Relaxed structures: SnGe4SSe4

In SnGe4SSe4, a fraction x of the Se atoms was replaced by Te. Every composition used one cell of 20 atoms with 8 of these sites, and the atoms and the lattice relaxed.

SnGe4SSe4 (Cm), relaxed in PBEsol (GPAW):
{"group": "Cm", "cell": {"a": 6.955, "b": 3.941, "c": 16.355, "beta": 96.96}, "sites": [["Ge", "2a", 0.1128, 0.5, 0.7984], ["Ge", "2a", 0.2182, 0, 0.6014], ["Ge", "2a", 0.32, 0.5, 0.404], ["Ge", "2a", 0.4195, 0, 0.2066], ["S", "2a", 0.1835, 0.5, 0.1066], ["Se", "2a", 0.0865, 0, 0.2969], ["Se", "2a", 0.2819, 0, 0.8889], ["Se", "2a", 0.3842, 0.5, 0.6919], ["Se", "2a", 0.4858, 0, 0.4945], ["Sn", "2a", 0.0076, 0, 0.0107]]}

SnGe4STe4 (Cm), relaxed in PBEsol (GPAW):
{"group": "Cm", "cell": {"a": 7.213, "b": 4.137, "c": 17.302, "beta": 97.19}, "sites": [["Ge", "2a", 0.1081, 0.5, 0.806], ["Ge", "2a", 0.21, 0, 0.6041], ["Ge", "2a", 0.3102, 0.5, 0.4018], ["Ge", "2a", 0.4094, 0, 0.1986], ["S", "2a", 0.1878, 0.5, 0.1008], ["Sn", "2a", 0.0087, 0, 0.0225], ["Te", "2a", 0.091, 0, 0.2877], ["Te", "2a", 0.2912, 0, 0.8945], ["Te", "2a", 0.3917, 0.5, 0.693], ["Te", "2a", 0.4919, 0, 0.4909]]}
